Relaxed structures: MgGeO3

One point defect at a time was put into MgGeO3: O vacancy (site 3 of 3); Mg vacancy; Ge-on-Mg antisite. The perfect cell has 30 atoms. Its lattice was held, and the atoms relaxed.

A neutral O vacancy (site 3 of 3) in MgGeO3 (C2/m), 30-atom cell, relaxed in PBE:
29
Lattice="1.3098 3.0667 -5.6962 -6.4372 -1.5333 -0.153 -1.3098 6.1334 5.6962" pbc="T T T"
Ge -0.194 3.068 -4.605
Mg -3.537 3.155 -3.897
O -1.479 3.054 -3.391
O -3.692 1.548 -2.589
O -3.675 4.61 -2.489
Mg -1.57 1.529 -1.891
Mg -1.627 4.609 -1.869
O -5.896 0.013 -1.641
O -5.907 3.074 -1.608
O -5.923 6.13 -1.612
Ge -4.964 1.518 -1.312
Ge -4.978 4.635 -1.275
O -1.927 0 -0.587
O -1.878 3.058 -0.588
O -1.895 6.141 -0.562
O -4.567 1.517 0.391
O -4.581 4.633 0.424
Ge -1.489 3.062 1.099
Ge -1.48 6.133 1.119
O -0.504 1.516 1.405
O -0.523 4.594 1.419
O -0.508 7.686 1.406
Mg -4.812 3.077 1.733
Mg -4.872 6.024 1.862
O -2.745 3.047 2.338
O -2.781 6.16 2.316
O -4.975 4.558 3.219
Mg -2.901 4.594 3.812
Ge -6.115 4.592 4.66

A neutral Mg vacancy in MgGeO3 (C2/m), 30-atom cell, spin-polarized, relaxed in PBE:
29
Lattice="1.3098 3.0667 -5.6962 -6.4372 -1.5333 -0.153 -1.3098 6.1334 5.6962" pbc="T T T"
Ge -0.192 3.053 -4.508
Mg -3.443 3.063 -3.955
O -1.476 3.2 -3.356
O -3.84 1.548 -2.653
O -3.701 4.613 -2.511
Mg -1.626 4.554 -1.86
O -5.929 3.061 -1.573
O -5.903 6.172 -1.561
O -5.874 -0.019 -1.539
Ge -4.924 1.516 -1.289
Ge -4.968 4.6 -1.288
O -1.799 6.14 -0.593
O -2.097 -0.109 -0.477
O -2.12 3.174 -0.463
O -4.563 1.546 0.415
O -4.569 4.608 0.407
O -4.418 7.67 0.388
Ge -1.454 6.118 1.107
Ge -1.49 3.064 1.163
O -0.509 1.527 1.341
O -0.474 4.574 1.438
O -0.508 7.667 1.445
Mg -4.781 3.064 1.728
Mg -4.731 6.156 1.755
O -2.752 5.989 2.256
O -2.733 3.055 2.407
O -4.951 4.586 3.161
Mg -2.9 4.65 3.798
Ge -6.206 4.628 4.395

A neutral Ge-on-Mg antisite in MgGeO3 (C2/m), 30-atom cell, relaxed in PBE:
30
Lattice="1.3098 3.0667 -5.6962 -6.4372 -1.5333 -0.153 -1.3098 6.1334 5.6962" pbc="T T T"
Ge -0.186 3.077 -4.552
Mg -3.498 3.088 -4.013
O -1.501 3.265 -3.427
O -3.736 1.553 -2.556
O -3.706 4.598 -2.509
Mg -1.653 4.618 -1.875
Ge -1.657 1.532 -1.809
O -5.941 3.056 -1.618
O -5.899 6.163 -1.582
O -5.798 -0.028 -1.521
Ge -4.946 1.551 -1.264
Ge -4.98 4.596 -1.287
O -1.822 6.145 -0.594
O -1.944 -0.069 -0.542
O -1.968 3.132 -0.498
O -4.535 1.573 0.411
O -4.628 4.589 0.403
O -4.509 7.636 0.452
Ge -1.479 6.11 1.097
Ge -1.483 3.083 1.179
O -0.496 1.542 1.374
O -0.48 4.592 1.441
O -0.563 7.669 1.488
Mg -4.79 3.071 1.727
Mg -4.817 6.106 1.713
O -2.794 5.954 2.237
O -2.743 3.06 2.396
O -4.945 4.578 3.185
Mg -2.897 4.586 3.795
Ge -6.164 4.577 4.454
